Computed properties of RhAsTe (P21/c)

The starting structure is a calculated one from the Alexandria database (agm001036933).

r2SCAN: meta-GGA DFT (VASP), gave the structure
PBEsol: plane-wave DFT (VASP), relaxed for itself
MACE-MPA-0: machine-learned potential, relaxed for itself

Computing times, on virtual CPUs of a shared Intel Xeon server
Method | k-points | One run
r2SCAN (VASP) | 5×5×5 | not given
r2SCAN (GPAW) | 5×5×5 | 3.7 min on 8 CPUs
PBEsol (VASP) | 5×5×5 | not given
v2-sregTM (VASP) | 5×5×5 | not given
MACE-MPA-0 | n/a | under 1 s on 1 CPU
One run is the wall time to compute the 12-atom cell from scratch, at fixed geometry with those k-points, plus any analysis of its bands, orbitals and charges, which differs between methods.

The density of states is a broadened average over interpolated bands, and can be 20% or more from the value at the Fermi level itself.

The crystal is monoclinic, P21/c (No. 14), with a = 6.430 Å, b = 6.213 Å, c = 6.403 Å, β = 104.9°. Its sites are As 4e (0.135, 0.369, 0.362); Rh 4e (0.235, 0.013, 0.245); Te 4e (0.346, 0.625, 0.153).

Property | r2SCAN | PBEsol | MACE-MPA-0
Formation energy (eV/atom) | −0.560 | −0.512 | −0.512
Volume per atom (Å³) | 20.60 | 20.14 | 21.03
Bulk modulus (GPa) | n/a | 130 | 111
Density of states within 0.4 eV of E_F (states/eV per atom) | 0.11 | 0.16 | n/a
Shear modulus (GPa) | n/a | 68 | 54
Debye temperature from elasticity (K) | n/a | 347 | 311
Highest phonon at Γ (cm⁻¹) | n/a | 263 | 226

It has no band gap in r2SCAN.

At 0 K, PBEsol finds no imaginary vibration at the zone centre.